Relaxed structures: RuNi

One point defect at a time was put into RuNi: Ru vacancy; Ni-on-Ru antisite; H interstitial. The perfect cell has 32 atoms. Its lattice was held, and the atoms relaxed.

RuNi (R-3m), relaxed in r2SCAN (VASP):
{"group": "R-3m", "cell": {"a": 2.601, "c": 12.501}, "sites": [["Ni", "3b", 0, 0, 0.5], ["Ru", "3a", 0, 0, 0]]}

A neutral Ru vacancy in RuNi (R-3m), 32-atom cell, relaxed in r2SCAN (VASP):
{"group": "R-3m", "cell": {"a": 10.406, "c": 12.501}, "sites": [["Ni", "3b", 0, 0, 0.5], ["Ni", "9d", 0, 0.5, 0.5], ["Ni", "18g", 0, 0.2517, 0.5], ["Ni", "18h", 0.0826, 0.1652, 0.1658], ["Ru", "9e", 0, 0.5, 0], ["Ru", "18f", 0, 0.2431, 0], ["Ru", "18h", 0.0818, 0.1636, 0.667]]}

A neutral Ru vacancy in RuNi (R-3m), 32-atom cell, relaxed in PBEsol (Quantum ESPRESSO):
{"group": "R-3m", "cell": {"a": 10.346, "c": 12.449}, "sites": [["Ni", "3b", 0, 0, 0.5], ["Ni", "9d", 0, 0.5, 0.5], ["Ni", "18g", 0, 0.2515, 0.5], ["Ni", "18h", 0.0828, 0.1656, 0.1657], ["Ru", "9e", 0, 0.5, 0], ["Ru", "18f", 0, 0.2436, 0], ["Ru", "18h", 0.082, 0.164, 0.667]]}

A neutral Ru vacancy in RuNi (R-3m), 32-atom cell, relaxed in LDA (VASP):
{"group": "R-3m", "cell": {"a": 10.267, "c": 12.353}, "sites": [["Ni", "3b", 0, 0, 0.5], ["Ni", "9d", 0, 0.5, 0.5], ["Ni", "18g", 0, 0.2518, 0.5], ["Ni", "18h", 0.0827, 0.1653, 0.1657], ["Ru", "9e", 0, 0.5, 0], ["Ru", "18f", 0, 0.2431, 0], ["Ru", "18h", 0.082, 0.164, 0.6669]]}

A neutral Ni-on-Ru antisite in RuNi (R-3m), 32-atom cell, relaxed in r2SCAN (VASP):
{"group": "R-3m", "cell": {"a": 10.406, "c": 12.501}, "sites": [["Ni", "3a", 0, 0, 0], ["Ni", "3b", 0, 0, 0.5], ["Ni", "9d", 0, 0.5, 0.5], ["Ni", "18g", 0, 0.2511, 0.5], ["Ni", "18h", 0.0831, 0.1662, 0.1665], ["Ru", "9e", 0, 0.5, 0], ["Ru", "18f", 0, 0.2463, 0], ["Ru", "18h", 0.0826, 0.1653, 0.6669]]}

A neutral Ni-on-Ru antisite in RuNi (R-3m), 32-atom cell, relaxed in PBEsol (Quantum ESPRESSO):
{"group": "R-3m", "cell": {"a": 10.346, "c": 12.449}, "sites": [["Ni", "3a", 0, 0, 0], ["Ni", "3b", 0, 0, 0.5], ["Ni", "9d", 0, 0.5, 0.5], ["Ni", "18g", 0, 0.2509, 0.5], ["Ni", "18h", 0.0833, 0.1666, 0.1665], ["Ru", "9e", 0, 0.5, 0], ["Ru", "18f", 0, 0.2467, 0], ["Ru", "18h", 0.0827, 0.1654, 0.6669]]}

A neutral Ni-on-Ru antisite in RuNi (R-3m), 32-atom cell, relaxed in LDA (VASP):
{"group": "R-3m", "cell": {"a": 10.267, "c": 12.353}, "sites": [["Ni", "3a", 0, 0, 0], ["Ni", "3b", 0, 0, 0.5], ["Ni", "9d", 0, 0.5, 0.5], ["Ni", "18g", 0, 0.2511, 0.5], ["Ni", "18h", 0.0832, 0.1664, 0.1664], ["Ru", "9e", 0, 0.5, 0], ["Ru", "18f", 0, 0.2464, 0], ["Ru", "18h", 0.0827, 0.1655, 0.6669]]}
